Relaxed structures: BiTeF

Biaxial strain was applied to BiTeF in the (0001) plane. Positive strain is tensile. Indices refer to the conventional cell of the ordered crystal (P63mc). The atoms and the rest of the lattice relaxed, so that the only stress is the imposed one.

BiTeF (P63mc), relaxed in HSE06 (our DFT code):
{"group": "P6_3mc", "cell": {"a": 4.148, "c": 11.604}, "sites": [["Bi", "2b", "1/3", "2/3", 0.0032], ["F", "2a", 0, 0, 0.0765], ["Te", "2b", "1/3", "2/3", 0.3496]]}

BiTeF (P63mc), relaxed in PBE0-1/3+SOC (our DFT code):
{"group": "P6_3mc", "cell": {"a": 4.146, "c": 11.632}, "sites": [["Bi", "2b", "1/3", "2/3", 0.0029], ["F", "2a", 0, 0, 0.0759], ["Te", "2b", "1/3", "2/3", 0.3505]]}

BiTeF (P63mc), relaxed in AM05 (SIESTA):
{"group": "P6_3mc", "cell": {"a": 4.159, "c": 11.108}, "sites": [["Bi", "2b", "1/3", "2/3", 0.0046], ["F", "2a", 0, 0, 0.0834], ["Te", "2b", "1/3", "2/3", 0.3413]]}

BiTeF (P63mc), -2% biaxial strain in the (0001) plane, relaxed in r2SCAN (our DFT code):
{"group": "P6_3mc", "cell": {"a": 4.09, "c": 11.381}, "sites": [["Bi", "2b", "1/3", "2/3", 0.0037], ["F", "2a", 0, 0, 0.0825], ["Te", "2b", "1/3", "2/3", 0.3431]]}

BiTeF (P63mc), -2% biaxial strain in the (0001) plane, relaxed in PBEsol (our DFT code):
{"group": "P6_3mc", "cell": {"a": 4.049, "c": 11.16}, "sites": [["Bi", "2b", "1/3", "2/3", 0.0037], ["F", "2a", 0, 0, 0.0865], ["Te", "2b", "1/3", "2/3", 0.3391]]}

BiTeF (P63mc), -2% biaxial strain in the (0001) plane, relaxed in HSE06 (our DFT code):
{"group": "P6_3mc", "cell": {"a": 4.066, "c": 12.066}, "sites": [["Bi", "2b", "1/3", "2/3", 0.0013], ["F", "2a", 0, 0, 0.0776], ["Te", "2b", "1/3", "2/3", 0.3505]]}

BiTeF (P63mc), -2% biaxial strain in the (0001) plane, relaxed in PBE0-1/3+SOC (our DFT code):
{"group": "P6_3mc", "cell": {"a": 4.064, "c": 12.027}, "sites": [["Bi", "2b", "1/3", "2/3", 0.0011], ["F", "2a", 0, 0, 0.0776], ["Te", "2b", "1/3", "2/3", 0.3506]]}

BiTeF (P63mc), -2% biaxial strain in the (0001) plane, relaxed in AM05 (SIESTA):
{"group": "P6_3mc", "cell": {"a": 4.075, "c": 11.433}, "sites": [["Bi", "2b", "1/3", "2/3", 0.0029], ["F", "2a", 0, 0, 0.0856], ["Te", "2b", "1/3", "2/3", 0.3408]]}

BiTeF (P63mc), -1% biaxial strain in the (0001) plane, relaxed in r2SCAN (our DFT code):
{"group": "P6_3mc", "cell": {"a": 4.132, "c": 11.242}, "sites": [["Bi", "2b", "1/3", "2/3", 0.0045], ["F", "2a", 0, 0, 0.0812], ["Te", "2b", "1/3", "2/3", 0.3436]]}

BiTeF (P63mc), -1% biaxial strain in the (0001) plane, relaxed in PBEsol (our DFT code):
{"group": "P6_3mc", "cell": {"a": 4.09, "c": 11.008}, "sites": [["Bi", "2b", "1/3", "2/3", 0.0046], ["F", "2a", 0, 0, 0.0852], ["Te", "2b", "1/3", "2/3", 0.3395]]}

BiTeF (P63mc), -1% biaxial strain in the (0001) plane, relaxed in HSE06 (our DFT code):
{"group": "P6_3mc", "cell": {"a": 4.107, "c": 11.834}, "sites": [["Bi", "2b", "1/3", "2/3", 0.0022], ["F", "2a", 0, 0, 0.077], ["Te", "2b", "1/3", "2/3", 0.35]]}

BiTeF (P63mc), -1% biaxial strain in the (0001) plane, relaxed in PBE0-1/3+SOC (our DFT code):
{"group": "P6_3mc", "cell": {"a": 4.105, "c": 11.823}, "sites": [["Bi", "2b", "1/3", "2/3", 0.002], ["F", "2a", 0, 0, 0.0768], ["Te", "2b", "1/3", "2/3", 0.3505]]}

BiTeF (P63mc), -1% biaxial strain in the (0001) plane, relaxed in AM05 (SIESTA):
{"group": "P6_3mc", "cell": {"a": 4.117, "c": 11.27}, "sites": [["Bi", "2b", "1/3", "2/3", 0.0037], ["F", "2a", 0, 0, 0.0846], ["Te", "2b", "1/3", "2/3", 0.341]]}

BiTeF (P63mc), +1% biaxial strain in the (0001) plane, relaxed in r2SCAN (our DFT code):
{"group": "P6_3mc", "cell": {"a": 4.215, "c": 10.956}, "sites": [["Bi", "2b", "1/3", "2/3", 0.0061], ["F", "2a", 0, 0, 0.0787], ["Te", "2b", "1/3", "2/3", 0.3445]]}

BiTeF (P63mc), +1% biaxial strain in the (0001) plane, relaxed in PBEsol (our DFT code):
{"group": "P6_3mc", "cell": {"a": 4.173, "c": 10.715}, "sites": [["Bi", "2b", "1/3", "2/3", 0.0064], ["F", "2a", 0, 0, 0.0826], ["Te", "2b", "1/3", "2/3", 0.3403]]}

BiTeF (P63mc), +1% biaxial strain in the (0001) plane, relaxed in HSE06 (our DFT code):
{"group": "P6_3mc", "cell": {"a": 4.19, "c": 11.373}, "sites": [["Bi", "2b", "1/3", "2/3", 0.0042], ["F", "2a", 0, 0, 0.0759], ["Te", "2b", "1/3", "2/3", 0.3491]]}

BiTeF (P63mc), +1% biaxial strain in the (0001) plane, relaxed in PBE0-1/3+SOC (our DFT code):
{"group": "P6_3mc", "cell": {"a": 4.188, "c": 11.438}, "sites": [["Bi", "2b", "1/3", "2/3", 0.0037], ["F", "2a", 0, 0, 0.075], ["Te", "2b", "1/3", "2/3", 0.3505]]}

BiTeF (P63mc), +1% biaxial strain in the (0001) plane, relaxed in AM05 (SIESTA):
{"group": "P6_3mc", "cell": {"a": 4.2, "c": 10.946}, "sites": [["Bi", "2b", "1/3", "2/3", 0.0055], ["F", "2a", 0, 0, 0.0823], ["Te", "2b", "1/3", "2/3", 0.3415]]}

BiTeF (P63mc), +2% biaxial strain in the (0001) plane, relaxed in r2SCAN (our DFT code):
{"group": "P6_3mc", "cell": {"a": 4.257, "c": 10.808}, "sites": [["Bi", "2b", "1/3", "2/3", 0.0069], ["F", "2a", 0, 0, 0.0775], ["Te", "2b", "1/3", "2/3", 0.3449]]}

BiTeF (P63mc), +2% biaxial strain in the (0001) plane, relaxed in PBEsol (our DFT code):
{"group": "P6_3mc", "cell": {"a": 4.214, "c": 10.576}, "sites": [["Bi", "2b", "1/3", "2/3", 0.0072], ["F", "2a", 0, 0, 0.0813], ["Te", "2b", "1/3", "2/3", 0.3408]]}

BiTeF (P63mc), +2% biaxial strain in the (0001) plane, relaxed in HSE06 (our DFT code):
{"group": "P6_3mc", "cell": {"a": 4.232, "c": 11.172}, "sites": [["Bi", "2b", "1/3", "2/3", 0.0051], ["F", "2a", 0, 0, 0.0752], ["Te", "2b", "1/3", "2/3", 0.349]]}

BiTeF (P63mc), +2% biaxial strain in the (0001) plane, relaxed in PBE0-1/3+SOC (our DFT code):
{"group": "P6_3mc", "cell": {"a": 4.23, "c": 11.255}, "sites": [["Bi", "2b", "1/3", "2/3", 0.0045], ["F", "2a", 0, 0, 0.0741], ["Te", "2b", "1/3", "2/3", 0.3507]]}

BiTeF (P63mc), +2% biaxial strain in the (0001) plane, relaxed in AM05 (SIESTA):
{"group": "P6_3mc", "cell": {"a": 4.242, "c": 10.78}, "sites": [["Bi", "2b", "1/3", "2/3", 0.0063], ["F", "2a", 0, 0, 0.0812], ["Te", "2b", "1/3", "2/3", 0.3418]]}

BiTeF (P63mc), +2% biaxial strain in the (0001) plane, other dimensions held, relaxed in r2SCAN (our DFT code):
{"group": "P6_3mc", "cell": {"a": 4.257, "c": 11.102}, "sites": [["Bi", "2b", "1/3", "2/3", 0.006], ["F", "2a", 0, 0, 0.0754], ["Te", "2b", "1/3", "2/3", 0.3479]]}

BiTeF (P63mc), +2% biaxial strain in the (0001) plane, other dimensions held, relaxed in PBEsol (our DFT code):
{"group": "P6_3mc", "cell": {"a": 4.214, "c": 10.858}, "sites": [["Bi", "2b", "1/3", "2/3", 0.0064], ["F", "2a", 0, 0, 0.0791], ["Te", "2b", "1/3", "2/3", 0.3438]]}

BiTeF (P63mc), +2% biaxial strain in the (0001) plane, other dimensions held, relaxed in HSE06 (our DFT code):
{"group": "P6_3mc", "cell": {"a": 4.232, "c": 11.601}, "sites": [["Bi", "2b", "1/3", "2/3", 0.0039], ["F", "2a", 0, 0, 0.072], ["Te", "2b", "1/3", "2/3", 0.3534]]}

BiTeF (P63mc), +2% biaxial strain in the (0001) plane, other dimensions held, relaxed in PBE0-1/3+SOC (our DFT code):
{"group": "P6_3mc", "cell": {"a": 4.23, "c": 11.62}, "sites": [["Bi", "2b", "1/3", "2/3", 0.0037], ["F", "2a", 0, 0, 0.0712], ["Te", "2b", "1/3", "2/3", 0.3545]]}

BiTeF (P63mc), +2% biaxial strain in the (0001) plane, other dimensions held, relaxed in AM05 (SIESTA):
{"group": "P6_3mc", "cell": {"a": 4.242, "c": 11.109}, "sites": [["Bi", "2b", "1/3", "2/3", 0.0056], ["F", "2a", 0, 0, 0.0783], ["Te", "2b", "1/3", "2/3", 0.3454]]}
